Relaxed structures: Mo2Te3S

Biaxial strain was applied to a sheet of Mo2Te3S in its plane. Positive strain is tensile. Only the atoms relaxed in the strained cells.

A sheet of Mo2Te3S, relaxed in LDA (our DFT code):
6
Lattice="5.83 0 0 0 3.3768 0 0 0 16.7837" pbc="T T F"
Te 4.81 1.688 6.523
S 1.878 0 6.92
Mo 3.774 0 8.349
Mo 0.967 1.688 8.353
Te 4.806 1.688 10.15
Te 1.878 0 10.247

A sheet of Mo2Te3S, relaxed in r2SCAN+SOC (our DFT code):
6
Lattice="5.9819 0 0 0 3.461 0 0 0 16.7837" pbc="T T F"
Te 4.936 1.73 6.523
S 1.927 0 6.924
Mo 3.866 0 8.347
Mo 0.998 1.73 8.359
Te 4.93 1.73 10.137
Te 1.928 0 10.251

A sheet of Mo2Te3S, relaxed in optB88-vdW (CP2K):
6
Lattice="6.0399 0 0 0 3.501 0 0 0 16.7837" pbc="T T F"
Te 4.983 1.75 6.487
S 1.946 0 6.915
Mo 3.898 0 8.341
Mo 1.013 1.75 8.355
Te 4.977 1.75 10.159
Te 1.947 0 10.286

A sheet of Mo2Te3S, +1.2% biaxial strain in its plane, relaxed in r2SCAN (our DFT code):
6
Lattice="6.0526 0 0 0 3.5015 0 0 0 16.7837" pbc="T T F"
Te 4.994 1.751 6.54
S 1.95 0 6.936
Mo 3.907 0 8.347
Mo 1.014 1.751 8.36
Te 4.989 1.751 10.119
Te 1.95 0 10.239

A sheet of Mo2Te3S, +1.2% biaxial strain in its plane, relaxed in PBEsol (VASP):
6
Lattice="5.9404 0 0 0 3.4401 0 0 0 16.7837" pbc="T T F"
Te 4.902 1.72 6.529
S 1.913 0 6.925
Mo 3.839 0 8.348
Mo 0.991 1.72 8.355
Te 4.897 1.72 10.139
Te 1.913 0 10.246

A sheet of Mo2Te3S, +1.2% biaxial strain in its plane, relaxed in LDA (our DFT code):
6
Lattice="5.9002 0 0 0 3.4175 0 0 0 16.7837" pbc="T T F"
Te 4.868 1.709 6.541
S 1.901 0 6.933
Mo 3.814 0 8.349
Mo 0.983 1.709 8.355
Te 4.864 1.709 10.13
Te 1.9 0 10.235

A sheet of Mo2Te3S, +1.2% biaxial strain in its plane, relaxed in r2SCAN+SOC (our DFT code):
6
Lattice="6.0538 0 0 0 3.5025 0 0 0 16.7837" pbc="T T F"
Te 4.995 1.751 6.54
S 1.95 0 6.936
Mo 3.907 0 8.347
Mo 1.014 1.751 8.36
Te 4.99 1.751 10.119
Te 1.951 0 10.24

A sheet of Mo2Te3S, +1.2% biaxial strain in its plane, relaxed in optB88-vdW (CP2K):
6
Lattice="6.1123 0 0 0 3.5427 0 0 0 16.7837" pbc="T T F"
Te 5.042 1.771 6.503
S 1.97 0 6.927
Mo 3.94 0 8.341
Mo 1.031 1.771 8.356
Te 5.037 1.771 10.141
Te 1.97 0 10.275

A sheet of Mo2Te3S, +2.4% biaxial strain in its plane, relaxed in r2SCAN (our DFT code):
6
Lattice="6.1244 0 0 0 3.543 0 0 0 16.7837" pbc="T T F"
Te 5.053 1.772 6.556
S 1.974 0 6.948
Mo 3.949 0 8.347
Mo 1.03 1.772 8.362
Te 5.048 1.772 10.101
Te 1.973 0 10.228

A sheet of Mo2Te3S, +2.4% biaxial strain in its plane, relaxed in PBEsol (VASP):
6
Lattice="6.0108 0 0 0 3.4809 0 0 0 16.7837" pbc="T T F"
Te 4.96 1.74 6.546
S 1.936 0 6.938
Mo 3.88 0 8.348
Mo 1.007 1.74 8.356
Te 4.955 1.74 10.121
Te 1.935 0 10.234

A sheet of Mo2Te3S, +2.4% biaxial strain in its plane, relaxed in LDA (our DFT code):
6
Lattice="5.9701 0 0 0 3.458 0 0 0 16.7837" pbc="T T F"
Te 4.926 1.729 6.558
S 1.923 0 6.946
Mo 3.855 0 8.349
Mo 1 1.729 8.356
Te 4.922 1.729 10.111
Te 1.922 0 10.223

A sheet of Mo2Te3S, +2.4% biaxial strain in its plane, relaxed in r2SCAN+SOC (our DFT code):
6
Lattice="6.1255 0 0 0 3.544 0 0 0 16.7837" pbc="T T F"
Te 5.054 1.772 6.556
S 1.974 0 6.948
Mo 3.949 0 8.346
Mo 1.031 1.772 8.362
Te 5.049 1.772 10.101
Te 1.973 0 10.229

A sheet of Mo2Te3S, +2.4% biaxial strain in its plane, relaxed in optB88-vdW (CP2K):
6
Lattice="6.1848 0 0 0 3.5847 0 0 0 16.7837" pbc="T T F"
Te 5.102 1.792 6.519
S 1.993 0 6.938
Mo 3.981 0 8.34
Mo 1.048 1.792 8.357
Te 5.096 1.792 10.123
Te 1.994 0 10.264

A sheet of Mo2Te3S, +4.8% biaxial strain in its plane, relaxed in r2SCAN (our DFT code):
6
Lattice="6.2679 0 0 0 3.6261 0 0 0 16.7837" pbc="T T F"
Te 5.171 1.813 6.586
S 2.022 0 6.97
Mo 4.031 0 8.345
Mo 1.064 1.813 8.365
Te 5.165 1.813 10.068
Te 2.019 0 10.207

A sheet of Mo2Te3S, +4.8% biaxial strain in its plane, relaxed in PBEsol (VASP):
6
Lattice="6.1517 0 0 0 3.5625 0 0 0 16.7837" pbc="T T F"
Te 5.076 1.781 6.578
S 1.982 0 6.962
Mo 3.962 0 8.347
Mo 1.041 1.781 8.358
Te 5.071 1.781 10.085
Te 1.98 0 10.212

A sheet of Mo2Te3S, +4.8% biaxial strain in its plane, relaxed in LDA (our DFT code):
6
Lattice="6.11 0 0 0 3.539 0 0 0 16.7837" pbc="T T F"
Te 5.042 1.77 6.59
S 1.969 0 6.97
Mo 3.936 0 8.348
Mo 1.033 1.77 8.358
Te 5.037 1.77 10.076
Te 1.967 0 10.2

A sheet of Mo2Te3S, +4.8% biaxial strain in its plane, relaxed in r2SCAN+SOC (our DFT code):
6
Lattice="6.2691 0 0 0 3.6271 0 0 0 16.7837" pbc="T T F"
Te 5.172 1.814 6.585
S 2.022 0 6.97
Mo 4.031 0 8.345
Mo 1.066 1.814 8.365
Te 5.166 1.814 10.068
Te 2.019 0 10.208

A sheet of Mo2Te3S, +4.8% biaxial strain in its plane, relaxed in optB88-vdW (CP2K):
6
Lattice="6.3297 0 0 0 3.6687 0 0 0 16.7837" pbc="T T F"
Te 5.221 1.834 6.548
S 2.042 0 6.96
Mo 4.063 0 8.339
Mo 1.084 1.834 8.361
Te 5.215 1.834 10.09
Te 2.04 0 10.245
